Relaxed structures: Ru2CoNi3Al6

One point defect at a time was put into Ru2CoNi3Al6: Ni vacancy (site 1 of 3); Al-on-Ni antisite (site 1 of 3). The perfect cell has 36 atoms. Its lattice was held, and the atoms relaxed.

A neutral Ni vacancy (site 1 of 3) in Ru2CoNi3Al6 (P3m1), 36-atom cell, relaxed in r2SCAN:
{"group": "P31m", "cell": {"a": 7.104, "c": 10.071}, "sites": [["Al", "1a", 0, 0, 0.2414], ["Al", "1a", 0, 0, 0.7555], ["Al", "2b", "1/3", "2/3", 0.2479], ["Al", "2b", "1/3", "2/3", 0.7516], ["Al", "3c", 0, 0.326, 0.0772], ["Al", "3c", 0, 0.3331, 0.5875], ["Al", "3c", 0, 0.6659, 0.4196], ["Al", "3c", 0, 0.673, 0.917], ["Co", "3c", 0, 0.6674, 0.6769], ["Ni", "2b", "1/3", "2/3", 0.9992], ["Ni", "3c", 0, 0.339, 0.8317], ["Ni", "3c", 0, 0.6609, 0.1613], ["Ru", "1a", 0, 0, 0.5065], ["Ru", "2b", "1/3", "2/3", 0.5057], ["Ru", "3c", 0, 0.331, 0.325]]}

A neutral Ni vacancy (site 1 of 3) in Ru2CoNi3Al6 (P3m1), 36-atom cell, relaxed in PBEsol:
{"group": "P31m", "cell": {"a": 7.098, "c": 10.057}, "sites": [["Al", "1a", 0, 0, 0.2409], ["Al", "1a", 0, 0, 0.7554], ["Al", "2b", "1/3", "2/3", 0.2475], ["Al", "2b", "1/3", "2/3", 0.7515], ["Al", "3c", 0, 0.3257, 0.0772], ["Al", "3c", 0, 0.3331, 0.5878], ["Al", "3c", 0, 0.666, 0.4196], ["Al", "3c", 0, 0.6734, 0.917], ["Co", "3c", 0, 0.6675, 0.6767], ["Ni", "2b", "1/3", "2/3", 0.9991], ["Ni", "3c", 0, 0.3392, 0.8319], ["Ni", "3c", 0, 0.6608, 0.1618], ["Ru", "1a", 0, 0, 0.5059], ["Ru", "2b", "1/3", "2/3", 0.5051], ["Ru", "3c", 0, 0.331, 0.3253]]}

A neutral Ni vacancy (site 1 of 3) in Ru2CoNi3Al6 (P3m1), 36-atom cell, relaxed in r2SCAN+rVV10:
{"group": "P31m", "cell": {"a": 7.089, "c": 10.05}, "sites": [["Al", "1a", 0, 0, 0.2409], ["Al", "1a", 0, 0, 0.7558], ["Al", "2b", "1/3", "2/3", 0.2477], ["Al", "2b", "1/3", "2/3", 0.7518], ["Al", "3c", 0, 0.3257, 0.077], ["Al", "3c", 0, 0.3331, 0.5876], ["Al", "3c", 0, 0.6659, 0.4196], ["Al", "3c", 0, 0.6732, 0.9171], ["Co", "3c", 0, 0.6674, 0.6768], ["Ni", "2b", "1/3", "2/3", 0.9992], ["Ni", "3c", 0, 0.3392, 0.8317], ["Ni", "3c", 0, 0.6607, 0.1614], ["Ru", "1a", 0, 0, 0.5065], ["Ru", "2b", "1/3", "2/3", 0.5056], ["Ru", "3c", 0, 0.331, 0.3251]]}

A neutral Al-on-Ni antisite (site 1 of 3) in Ru2CoNi3Al6 (P3m1), 36-atom cell, relaxed in r2SCAN:
{"group": "P31m", "cell": {"a": 7.104, "c": 10.071}, "sites": [["Al", "1a", 0, 0, 0.0025], ["Al", "1a", 0, 0, 0.2589], ["Al", "1a", 0, 0, 0.7443], ["Al", "2b", "1/3", "2/3", 0.2473], ["Al", "2b", "1/3", "2/3", 0.751], ["Al", "3c", 0, 0.3343, 0.5878], ["Al", "3c", 0, 0.3492, 0.0817], ["Al", "3c", 0, 0.654, 0.9115], ["Al", "3c", 0, 0.6664, 0.4202], ["Co", "3c", 0, 0.6667, 0.6742], ["Ni", "2b", "1/3", "2/3", 0.9979], ["Ni", "3c", 0, 0.3247, 0.8332], ["Ni", "3c", 0, 0.6774, 0.1593], ["Ru", "1a", 0, 0, 0.5053], ["Ru", "2b", "1/3", "2/3", 0.5058], ["Ru", "3c", 0, 0.3351, 0.3269]]}

A neutral Al-on-Ni antisite (site 1 of 3) in Ru2CoNi3Al6 (P3m1), 36-atom cell, relaxed in PBEsol:
{"group": "P31m", "cell": {"a": 7.098, "c": 10.057}, "sites": [["Al", "1a", 0, 0, 0.0021], ["Al", "1a", 0, 0, 0.2588], ["Al", "1a", 0, 0, 0.7438], ["Al", "2b", "1/3", "2/3", 0.2472], ["Al", "2b", "1/3", "2/3", 0.7507], ["Al", "3c", 0, 0.3344, 0.5882], ["Al", "3c", 0, 0.3497, 0.0821], ["Al", "3c", 0, 0.6533, 0.9111], ["Al", "3c", 0, 0.6664, 0.4201], ["Co", "3c", 0, 0.6669, 0.6738], ["Ni", "2b", "1/3", "2/3", 0.9979], ["Ni", "3c", 0, 0.324, 0.8338], ["Ni", "3c", 0, 0.6779, 0.1596], ["Ru", "1a", 0, 0, 0.5047], ["Ru", "2b", "1/3", "2/3", 0.5052], ["Ru", "3c", 0, 0.3351, 0.3274]]}

A neutral Al-on-Ni antisite (site 1 of 3) in Ru2CoNi3Al6 (P3m1), 36-atom cell, relaxed in r2SCAN+rVV10:
{"group": "P31m", "cell": {"a": 7.089, "c": 10.05}, "sites": [["Al", "1a", 0, 0, 0.0024], ["Al", "1a", 0, 0, 0.2587], ["Al", "1a", 0, 0, 0.7444], ["Al", "2b", "1/3", "2/3", 0.2471], ["Al", "2b", "1/3", "2/3", 0.7511], ["Al", "3c", 0, 0.3343, 0.5879], ["Al", "3c", 0, 0.3491, 0.0816], ["Al", "3c", 0, 0.654, 0.9116], ["Al", "3c", 0, 0.6664, 0.4202], ["Co", "3c", 0, 0.6667, 0.6742], ["Ni", "2b", "1/3", "2/3", 0.9979], ["Ni", "3c", 0, 0.3249, 0.8332], ["Ni", "3c", 0, 0.6772, 0.1595], ["Ru", "1a", 0, 0, 0.5053], ["Ru", "2b", "1/3", "2/3", 0.5057], ["Ru", "3c", 0, 0.3351, 0.327]]}
